Au5GaP (P4/mmm)

This crystal was derived from Pd5GaP (P4/mmm) by replacing Pd by Au.

r2SCAN: meta-GGA DFT (our DFT code), gave the structure
HSE06: hybrid DFT (our DFT code), relaxed for itself
PBEsol: plane-wave DFT (our DFT code), relaxed for itself
MACE-MPA-0: machine-learned potential, relaxed for itself

Computing times, on virtual CPUs of a shared AMD EPYC server
Method | k-points | One run
r2SCAN (our DFT code) | 10×10×6 | 64 s on 1 CPU
r2SCAN (VASP) | 10×10×6 | not given
PBEsol (our DFT code) | 10×10×6 | 39 s on 1 CPU
SCAN+rVV10 (VASP) | 10×10×6 | not given
r2SCAN+rVV10 (our DFT code) | 10×10×6 | 45 s on 1 CPU
HSE06 (our DFT code) | 8×8×5 | 55 s on 6 CPUs
HSEsol (our DFT code) | 8×8×5 | 53 s on 6 CPUs
MACE-MPA-0 | n/a | under 1 s on 1 CPU
One run is the wall time to compute the 7-atom cell from scratch, at fixed geometry with those k-points, plus any analysis of its bands, orbitals and charges, which differs between methods.

A machine-learned potential finds that this structure, once disturbed, distorts and gains at least 55 meV per atom. r2SCAN: This metal's shear constants change too much with the k-mesh or smearing to give. The formation energy's elemental references include orthorhombic P. HSE06 tends to make a metal's bands too wide and its moments too large, so a GGA is often nearer to measurement. The density of states is a broadened average over interpolated bands, and can be 20% or more from the value at the Fermi level itself.

The crystal is tetragonal (P4/mmm). Its primitive cell in POSCAR format:
Au5GaP
1.0
4.249 0 0
0 4.249 0
0 0 6.9096
P Ga Au
1 1 5
Direct
0 0 0.5
0.5 0.5 0
0 0 0
0 0.5 0.2782
0 0.5 0.7218
0.5 0 0.2782
0.5 0 0.7218

At 0 K, PBEsol finds no imaginary vibration at the zone centre, though MACE-MPA-0 finds a vibration that is very soft or unstable. In r2SCAN it is unstable against its elements.

Property | Method and value
Formation energy (eV/atom) | r2SCAN gives 0.102, HSE06 gives 0.091, PBEsol gives 0.044, MACE-MPA-0 gives 0.052
Volume per atom (Å³) | r2SCAN gives 17.82, HSE06 gives 17.84, PBEsol gives 17.33, MACE-MPA-0 gives 18.25
Bulk modulus (GPa) | r2SCAN gives 120, HSE06 gives 116, PBEsol gives 135, MACE-MPA-0 gives 92
Density of states at E_F (states/eV per atom) | r2SCAN gives 0.32, HSE06 gives 0.28, PBEsol gives 0.33
Highest phonon at Γ (cm⁻¹) | HSE06 gives 163, PBEsol gives 202, MACE-MPA-0 gives 156

It has no band gap in r2SCAN. It has none in HSE06 or HSEsol either.